Relaxed structures: Cs4PdNiAs4

In Cs4PdNiAs4, every As atom was replaced by Sb or Bi. Each began in the structure of Cs4PdNiAs4, and the atoms and the lattice relaxed within its symmetry.

Cs4PdNiAs4 (C2/m), relaxed in WC (SIESTA):
{"group": "C2/m", "cell": {"a": 14.688, "b": 6.974, "c": 6.2, "beta": 91.41}, "sites": [["As", "8j", 0.0976, 0.1765, 0.7321], ["Cs", "4i", 0.0906, 0.5, 0.2463], ["Cs", "4i", 0.2059, 0, 0.2447], ["Ni", "2c", 0, 0, 0.5], ["Pd", "2a", 0, 0, 0]]}

Cs4PdNiSb4 (C2/m), relaxed in WC (SIESTA):
{"group": "C2/m", "cell": {"a": 14.809, "b": 7.454, "c": 6.631, "beta": 91.37}, "sites": [["Cs", "4i", 0.1056, 0.5, 0.242], ["Cs", "4i", 0.1965, 0, 0.248], ["Ni", "2c", 0, 0, 0.5], ["Pd", "2a", 0, 0, 0], ["Sb", "8j", 0.097, 0.1906, 0.7359]]}

Cs4PdNiBi4 (C2/m), relaxed in WC (SIESTA):
{"group": "C2/m", "cell": {"a": 14.93, "b": 7.548, "c": 6.779, "beta": 91.48}, "sites": [["Bi", "8j", 0.0969, 0.2007, 0.736], ["Cs", "4i", 0.1115, 0.5, 0.2393], ["Cs", "4i", 0.1917, 0, 0.248], ["Ni", "2c", 0, 0, 0.5], ["Pd", "2a", 0, 0, 0]]}

Cs4PdNiSb4 (C2/m), held on the lattice of Cs4PdNiAs4, relaxed in PBEsol (VASP):
{"group": "C2/m", "cell": {"a": 14.731, "b": 7.018, "c": 6.169, "beta": 91.32}, "sites": [["Cs", "4i", 0.1114, 0.5, 0.2378], ["Cs", "4i", 0.202, 0, 0.2458], ["Ni", "2c", 0, 0, 0.5], ["Pd", "2a", 0, 0, 0], ["Sb", "8j", 0.0989, 0.2002, 0.7343]]}

Cs4PdNiSb4 (C2/m), held on the lattice of Cs4PdNiAs4, relaxed in WC (SIESTA):
{"group": "C2/m", "cell": {"a": 14.679, "b": 6.976, "c": 6.202, "beta": 91.4}, "sites": [["Cs", "4i", 0.1113, 0.5, 0.2378], ["Cs", "4i", 0.1989, 0, 0.2454], ["Ni", "2c", 0, 0, 0.5], ["Pd", "2a", 0, 0, 0], ["Sb", "8j", 0.1006, 0.2046, 0.7338]]}
